Trigonal Fe2PdPt from first principles

Fe2PdPt was derived from Fe2PdNi (P3m1; itself made from Ni by substitution) by replacing Ni by Pt.

VASP relaxed the cell in PBEsol, with PBE PAW potentials (Fe, Pd, Pt), a 500 eV cutoff, Gaussian smearing of 0.1 eV. That geometry also served for r2SCAN (VASP). A copy was also relaxed with the machine-learned potential PET-OMat-S.

Computing times, on virtual CPUs of a shared AMD EPYC server
Method | k-points | One run
PBEsol (VASP) | 16×16×4 | 2.7 min on 2 CPUs
r2SCAN (VASP) | 16×16×4 | 9.5 min on 2 CPUs
PET-OMat-S | n/a | under 1 s on 1 CPU
One run is the wall time to compute the 4-atom cell from scratch, at fixed geometry with those k-points, plus any analysis of its bands, orbitals and charges, which differs between methods.

A machine-learned potential finds that this structure, once disturbed, distorts and gains at least 35 meV per atom. The Fermi velocity is from interpolated bands, which at times puts it 10 to 20% too low. The density of states is a broadened average over interpolated bands, and can be 20% or more from the value at the Fermi level itself. Bulk Fe2PdPt was computed with parallel spins. At its relaxed geometry under PBEsol, one antiparallel start ends about 135 meV per magnetic atom higher, and no other order was tried.

The crystal is trigonal (P3m1). Its primitive cell in extended XYZ format, in Å:
4
Lattice="2.6741 0 0 -1.3371 2.3159 0 0 0 8.6855" pbc="T T T"
Fe 0 1.544 5.472
Fe 1.337 0.772 7.546
Pt 0 1.544 0.972
Pd 1.337 0.772 3.381

At 0 K, PET-OMat-S finds it unstable, with imaginary vibration at the zone centre (down to 69i cm⁻¹). In PBEsol it is unstable against its elements.

Formation energy (eV/atom): PBEsol gives 0.021, PET-OMat-S gives −0.030
Spin moment per atom (μB): PBEsol gives 1.56, r2SCAN gives 1.65
Volume per atom (Å³): PBEsol gives 13.45, PET-OMat-S gives 13.97
Density of states at E_F (states/eV per atom): PBEsol gives 1.02, r2SCAN gives 0.79
Mean Fermi velocity (10⁵ m/s): PBEsol gives 3.0, r2SCAN gives 3.9

It has no band gap in PBEsol, and the states at the Fermi level are mainly Fe d.